Computed properties of AgHg2Ga (R3m)

AgHg2Ga was modelled from AgZn2Ga (R3m) by replacing Zn by Hg.

The geometry is from r2SCAN (500 eV cutoff) under symmetry constraints. Values from the hybrid HSE06, PBEsol and the machine-learned potential PET-MAD-S 1.6 follow a separate relaxation.

Computing times, on virtual CPUs of a shared AMD EPYC server
Method | k-points | One run
r2SCAN | 14×14×14 | 3.1 min on 1 CPU
PBEsol | 14×14×14 | 1.9 min on 1 CPU
r2SCAN+SOC | 14×14×14 | 3.2 min on 2 CPUs
HSE06 | 11×11×11 | 1.8 min on 12 CPUs
PET-MAD-S 1.6 | n/a | under 1 s on 1 CPU
One run is the wall time to compute the 4-atom cell from scratch, at fixed geometry with those k-points, plus any analysis of its bands, orbitals and charges, which differs between methods.

A machine-learned potential finds that this structure, once disturbed, distorts and gains at least 8 meV per atom. The Fermi velocity is from interpolated bands, which at times puts it 10 to 20% too low. HSE06 tends to make a metal's bands too wide and its moments too large, so a GGA is often nearer to measurement. The density of states is a broadened average over interpolated bands, and can be 20% or more from the value at the Fermi level itself.

The crystal is trigonal (R3m). Its primitive cell in extended XYZ format, in Å:
4
Lattice="-2.8084 -1.6214 0 2.8084 -1.6214 0 0.9361 1.6214 9.072" pbc="T T T"
Hg 0.936 -1.621 2.245
Hg 1.872 0 6.817
Ga 0 0 4.529
Ag 0.936 -1.621 9.07

At 0 K, r2SCAN finds no imaginary vibration at the zone centre, though PET-MAD-S 1.6 finds a vibration that is very soft or unstable. In r2SCAN it is unstable against its elements.

Property | r2SCAN | HSE06 | PBEsol | PET-MAD-S 1.6
Formation energy (eV/atom) | 0.106 | 0.056 | 0.032 | 0.114
Volume per atom (Å³) | 20.66 | 20.91 | 19.68 | 20.95
Bulk modulus (GPa) | n/a | n/a | 68 | 50
Density of states at E_F (states/eV per atom) | 0.29 | 0.28 | 0.29 | n/a
Shear modulus (GPa) | n/a | n/a | 13 | 5
Debye temperature from elasticity (K) | n/a | n/a | 127 | 83
Highest phonon at Γ (cm⁻¹) | 142 | 143 | 152 | 142
Mean Fermi velocity (10⁵ m/s) | 9.3 | 9.5 | 9.2 | n/a

It has no band gap in r2SCAN. It has none in HSE06 either.